CsRb2CoF5 (P4/mbm)

The starting structure is that of CsRb2PdF5 (P4/mbm), with Pd replaced by Co.

Method
VASP relaxed the atoms and the lattice in PBE+U, with PBE PAW potentials (F, Co, Rb_sv, Cs_sv), a 520 eV cutoff, Gaussian smearing of 0.05 eV, U = 3.32 eV on Co d and 3×3×4 k-points along the computed cell's own vectors. r2SCAN was run once at that geometry, with no U, from the same starting spins. The spins are collinear and spin–orbit coupling is left out, so no moment has an orbital part. An atom's moment is the part within a sphere round it, so the atoms' moments needn't add up to the cell's. In a test, such moments on V to Ni lay typically 0.2 to 0.4 μB from measured ordered moments. In a test, a search of spin orders like the one below ended with antiparallel spins for three in four known antiferromagnets, and with parallel ones for seven in eight ferromagnets.

Computing times, on virtual CPUs of a shared server
Method | k-points | Work | Runs | Total CPU time
PBE+U (VASP) | 3×3×4 | 1 cell of 18 atoms, relaxed | 5 | 78 min
r2SCAN (VASP) | 3×3×4 | 1 cell of 18 atoms, fixed geometry | 1 | 56 min
A total includes any relaxation, mostly from another method's geometry, and further runs for band edges, spin states, other properties or references, whose cells and meshes can differ.

The PBE+U formation energy is against the pure elements, each relaxed by the same method but with no U on Co. It includes the fitted corrections of Wang et al. (2021) that the Materials Project uses: −0.462 eV for each F and −1.638 eV for each Co. In a test on known compounds, such values lay typically 0.05 eV per atom from measured enthalpies, and over 0.18 in one case of ten. It doesn't show whether the crystal is stable against other compounds.

Results
Net spin moment of the 18-atom cell: PBE+U gives 6.00 μB, r2SCAN gives 6.00 μB
Formation energy: PBE+U gives −2.709 eV/atom
Volume: PBE+U gives 21.40 Å³ per atom

In PBE+U the state given has parallel spins, and a gap at the computed k-points. Its spins started with sizes of 4 μB on Co. The crystal was first relaxed from a start with parallel spins, and one other pattern of signs was then tried at that geometry. The first state is the one given. The other had antiparallel spins that cancel, and lay within 1 meV per atom of Co of it, above or below. So small a difference leaves the true order open. The relaxation kept the symmetry of the atoms and their starting spins. Any distortions of under 0.02 Å were then averaged out.

Structure
The crystal is tetragonal (P4/mbm). Its 18-atom cell in JSON:
{"lattice_angstrom": [[7.6966, 0.0, 0.0], [0.0, 7.6966, 0.0], [0.0, 0.0, 6.5029]], "species": ["F", "F", "F", "F", "F", "F", "F", "F", "F", "F", "Co", "Co", "Rb", "Rb", "Rb", "Rb", "Cs", "Cs"], "fractional": [[0.1265, 0.6265, 0.7928], [0.8735, 0.3735, 0.7928], [0.3735, 0.1265, 0.7928], [0.6265, 0.8735, 0.7928], [0.1265, 0.6265, 0.2072], [0.6265, 0.8735, 0.2072], [0.3735, 0.1265, 0.2072], [0.8735, 0.3735, 0.2072], [0.0, 0.0, 0.5], [0.5, 0.5, 0.5], [0.0, 0.5, 0.0], [0.5, 0.0, 0.0], [0.1788, 0.3212, 0.5], [0.6788, 0.1788, 0.5], [0.8212, 0.6788, 0.5], [0.3212, 0.8212, 0.5], [0.5, 0.5, 0.0], [0.0, 0.0, 0.0]]}

Spin moments in μB, in the same order of atoms:
PBE+U: 0.05 0.05 0.05 0.05 0.05 0.05 0.05 0.05 0.00 0.00 2.73 2.73 0.00 0.00 0.00 0.00 0.00 0.00
r2SCAN: 0.07 0.07 0.07 0.07 0.07 0.07 0.07 0.07 0.00 0.00 2.70 2.70 0.00 0.00 0.00 0.00 0.00 0.00